NaMgSb (F-43m)

This crystal was modelled from NaPbSb (F-43m) by replacing Pb by Mg.

How was it computed?
r2SCAN: meta-GGA DFT (VASP), gave the structure
PBEsol: plane-wave DFT (VASP), relaxed for itself

Computing times, on virtual CPUs of a shared AMD EPYC server
Method | k-points | One run
r2SCAN (VASP) | 7×7×7 | not given
r2SCAN (GPAW) | 7×7×7 | 59 s on 2 CPUs
PBEsol (VASP) | 7×7×7 | not given
r2SCAN+D3(BJ) (GPAW) | 7×7×7 | 62 s on 2 CPUs
HSE06 (VASP) | 4×4×4 | not given
CAM-B3LYP (VASP) | 4×4×4 | not given
One run is the wall time to compute the 3-atom cell from scratch, at fixed geometry with those k-points, plus any analysis of its bands, orbitals and charges, which differs between methods.

Spin-orbit coupling is left out of the properties listed below, though the crystal holds Sb. For the thermal conductivity, force constants were fitted to randomly displaced supercells, with k-meshes of their own, for the phonons' Boltzmann equation with three-phonon, four-phonon and isotope scattering. The crystal is perfect, ordered and at its 0 K volume, and conduction and scattering by electrons are left out. With r2SCAN or PBEsol, half of about 90 measured crystals came within a fifth and nine in ten within a factor of 2, not counting the softest and most anharmonic, for which no value is given. Where no program gave Born charges under r2SCAN, PBEsol's were used, which in eleven tests changed a value by up to 4%.

Where are the atoms?
Cubic, F-43m (No. 216), with a = 6.934 Å
Na 4a (0, 0, 0)
Sb 4c (1/4, 1/4, 1/4)
Mg 4b (0, 0, 1/2)

What does the calculation predict?
Property | Method and value
Band gap (eV) | r2SCAN gives 1.72, PBEsol gives 1.09
Formation energy (eV/atom) | r2SCAN gives −0.588, PBEsol gives −0.430
Volume per atom (Å³) | r2SCAN gives 27.78, PBEsol gives 27.62
Mean lattice thermal conductivity at 300 K (W/(m K)) | r2SCAN gives 5.11

In r2SCAN the gap is direct; the valence edge is mainly Sb p; the conduction edge is mainly Sb s and Mg s. CAM-B3LYP typically makes a semiconductor's gap 2.5 eV too wide. The hybrid CAM-B3LYP in the program VASP disagrees on the band gap, giving 4.26 eV.

What has been measured?
A sample of this composition has been made, with a cell that fits P4/nmm (quoted by Yamada et al., 2021).

What is known of its stability?
At 0 K, PBEsol finds no imaginary vibration at the zone centre.